Tetragonal PbHg2Zn2Se5 from first principles

PbHg2Zn2Se5 was modelled from MgHg2Zn2Se5 (I-4m2; itself made from MgHg4Te5 by substitution) by replacing Mg by Pb.

The geometry is from HSE06 (our DFT code, 420 eV cutoff) under symmetry constraints. Values from r2SCAN (our DFT code) and the machine-learned potential MACE-MPA-0 follow a separate relaxation.

Computing times, on virtual CPUs of a shared AMD EPYC server
Method | k-points | One run
HSE06 (our DFT code) | 4×4×4 | 99 s on 4 CPUs
r2SCAN (our DFT code) | 6×6×6 | 2.4 min on 1 CPU
r2SCAN+rVV10 (our DFT code) | 6×6×6 | 77 s on 2 CPUs
mBEEF (VASP) | 6×6×6 | not given
HSEsol (our DFT code) | 4×4×4 | 3.3 min on 4 CPUs
MACE-MPA-0 | n/a | under 1 s on 1 CPU
One run is the wall time to compute the 10-atom cell from scratch, at fixed geometry with those k-points, plus any analysis of its bands, orbitals and charges, which differs between methods. Semilocal runs correct the energies, forces and stresses of HSE06 (our DFT code) and HSEsol (our DFT code) for a coarse k-mesh, and a single run's time leaves them out.

A machine-learned potential finds that this structure, once disturbed, distorts and gains at least 27 meV per atom. Spin-orbit coupling is left out of the properties listed below, though the crystal holds Hg and Pb. The HSE06 k-mesh is coarse, which can put its gap about 0.05 eV off.

data_PbHg2Zn2Se5
_symmetry_space_group_name_H-M 'I-4m2'
_symmetry_Int_Tables_number 119
_cell_length_a 4.257
_cell_length_b 4.257
_cell_length_c 31.467
_cell_angle_alpha 90
_cell_angle_beta 90
_cell_angle_gamma 90
loop_
_atom_site_label
_atom_site_fract_x
_atom_site_fract_y
_atom_site_fract_z
Pb1 0 0 0.5
Zn1 0 0 0.2923
Se1 0 0.5 0.25
Se2 0.5 0 0.166
Se3 0 0.5 0.064
Hg1 0 0 0.1149

Zn has 4 Se at 2.50 to 2.51 Å; Hg has 4 Se at 2.66 to 2.67 Å; Pb has 4 Se at 2.93 Å.

Property | HSE06 | r2SCAN | MACE-MPA-0
Band gap (eV) | 1.19 | 0.81 | n/a
Formation energy (eV/atom) | −0.513 | −0.486 | −0.423
Volume per atom (Å³) | 28.52 | 28.27 | 29.39
Harmonic-mean electron mass (m_e) | n/a | 0.142 | n/a
Harmonic-mean hole mass (m_e) | n/a | 0.85 | n/a
Highest TO phonon at Γ (cm⁻¹) | 208 | 206 | 194

In HSE06 the gap is indirect. VdW-DF-cx in the program VASP disagrees on the band gap, giving 0.43 eV. PBEsol in our DFT code disagrees on the band gap, giving 0.44 eV.

At 0 K, HSE06 finds a vibration that is very soft or unstable.